Relaxed structures: LiO

The crystal structure of LiO was changed from C2/m to P-6m2 or Pnma. The composition was held, and the atoms and the lattice relaxed within each structure's symmetry.

LiO (C2/m), relaxed in WC (SIESTA):
{"group": "C2/m", "cell": {"a": 5.62, "b": 3.57, "c": 3.935, "beta": 113.26}, "sites": [["Li", "4i", 0.2228, 0, 0.2538], ["O", "4i", 0.1168, 0, 0.684]]}

LiO (Pnma), relaxed in PBEsol (VASP):
{"group": "Pnma", "cell": {"a": 5.321, "b": 3.937, "c": 6.16}, "sites": [["Li", "4c", 0.0685, 0.25, 0.8615], ["Li", "4c", 0.099, 0.25, 0.3908], ["O", "8d", 0.2491, 0.558, 0.6238]]}

LiO (Pnma), relaxed in r2SCAN (VASP):
{"group": "Pnma", "cell": {"a": 5.302, "b": 3.953, "c": 6.127}, "sites": [["Li", "4c", 0.0695, 0.25, 0.8625], ["Li", "4c", 0.0977, 0.25, 0.3895], ["O", "8d", 0.2489, 0.5575, 0.6237]]}

LiO (Pnma), relaxed in WC (SIESTA):
{"group": "Pnma", "cell": {"a": 5.376, "b": 3.961, "c": 6.222}, "sites": [["Li", "4c", 0.0686, 0.25, 0.8618], ["Li", "4c", 0.0991, 0.25, 0.3903], ["O", "8d", 0.2489, 0.5574, 0.6237]]}
